Crystal record: CdCo4O5 (Cm)

CdCo4O5 was derived from CdZn4O5 (Cm; itself made from ZnO by substitution) by replacing Zn by Co.

Structure relaxed by PBEsol in the program VASP. Relaxed separately: the machine-learned potential PET-OMat-S.

Computing times, on virtual CPUs of a shared server
Method | k-points | One run
PBEsol (VASP) | 10×10×10 | 6.3 min on 16 CPUs
PET-OMat-S | n/a | under 1 s on 1 CPU
One run is the wall time to compute the 10-atom cell from scratch, at fixed geometry with those k-points, plus any analysis of its bands, orbitals and charges, which differs between methods.

The density of states is a broadened average over interpolated bands, and can be 20% or more from the value at the Fermi level itself. PBEsol often misses the gap of magnetic compounds like this one. The spins were started parallel, and another order may lie lower.

{"space_group": "Cm (No. 8)", "abc_angstrom": [10.52, 3.173, 7.844], "angles": [90, 118.81, 90], "sites": [["O", "2a", 0.1825, 0, 0.0131], ["O", "2a", 0.3822, 0, 0.8664], ["O", "2a", 0.5791, 0, 0.6244], ["O", "2a", 0.8182, 0, 0.4928], ["O", "2a", 0.0396, 0, 0.2524], ["Co", "2a", 0.9926, 0, 0.9797], ["Co", "2a", 0.172, 0, 0.762], ["Co", "2a", 0.3999, 0, 0.6385], ["Co", "2a", 0.618, 0, 0.4108], ["Cd", "2a", 0.8159, 0, 0.21]]}

At 0 K, PET-OMat-S finds no imaginary vibration in a supercell of 80 atoms.

Property | PBEsol | PET-OMat-S
Formation energy (eV/atom) | −0.720 | n/a
Spin moment per atom (μB) | 1.02 | n/a
Volume per atom (Å³) | 11.47 | 13.08
Bulk modulus (GPa) | n/a | 117
Density of states at E_F (states/eV per atom) | 0.87 | n/a

It has no band gap in PBEsol, and the states at the Fermi level are mainly Co d. In Quantum ESPRESSO, PBEsol gives a spin moment per atom of 1.12 μB and a density of states at E_F of 0.94 states/eV per atom.